KNaLiSb (R3m)

KNaLiSb was derived from KNaLiP (R3m) by replacing P by Sb.

We optimised the atoms and lattice with plane-wave r2SCAN in VASP, keeping the symmetry. We then ran the hybrid HSE06 (VASP) on the result.

Computing times, on virtual CPUs of a shared Intel Xeon server
Method | k-points | One run
r2SCAN (VASP) | 10×10×10 | 4.6 min on 1 CPU
TPSS (VASP) | 10×10×10 | 15 min on 1 CPU
HSE06 (VASP) | 6×6×6 | 8 min on 16 CPUs
HSEsol (VASP) | 6×6×6 | 4.8 min on 16 CPUs
One run is the wall time to compute the 4-atom cell from scratch, at fixed geometry with those k-points, plus any analysis of its bands, orbitals and charges, which differs between methods.

Spin-orbit coupling is left out of the gap, though the crystal holds Sb. A mobility here is the drift mobility that phonons alone allow, with no impurities, defects or alloy disorder; a Hall mobility can be 0.6 to 2 times that. It is from the Boltzmann equation at the r2SCAN geometry, with bands fitted to a separate HSE06 run and spin–orbit coupling added. The phonons and couplings are PBEsol's, as the program for them takes no meta-GGA. The phonons are adjusted to match the speeds of sound and zone-centre vibrations of r2SCAN (VASP), and PBEsol's permittivity is lowered by a rule tuned to measured ones. In tests with r2SCAN the mobility was 0.7 to 1.2 times the highest measured one for the purest crystals (Si, Ge, GaAs and InP). Across 33 crystals this ratio was typically 1.3, as it was with PBEsol, and between 0.8 and 5 in four cases out of five. A change of under about 10% can be numerical.

{"space_group": "R3m (No. 160, hexagonal axes)", "abc_angstrom": [5.032, 5.032, 18.071], "angles": [90, 90, 120], "sites": [["Li", "3a", 0, 0, 0.4599], ["Na", "3a", 0, 0, 0.1865], ["Sb", "3a", 0, 0, 0.7926], ["K", "3a", 0, 0, 0.999]]}

At 0 K, r2SCAN finds no imaginary vibration at the zone centre.

Property | r2SCAN | HSE06
Band gap (eV) | 0.62 | 0.75
Formation energy (eV/atom) | −0.591 | n/a
Volume per atom (Å³) | 33.02 | n/a
Electron mobility at 300 K (mean over directions), in cm²/(V s) | 380 | n/a

In r2SCAN the gap is nearly direct; the valence edge is mainly Sb p. LDA in the program GPAW disagrees on the band gap, giving 0.17 eV. Local-orbital PBEsol in the program SIESTA disagrees on the band gap, giving 0.21 eV. OFR2 in the program VASP has no result, as it failed a test of convergence.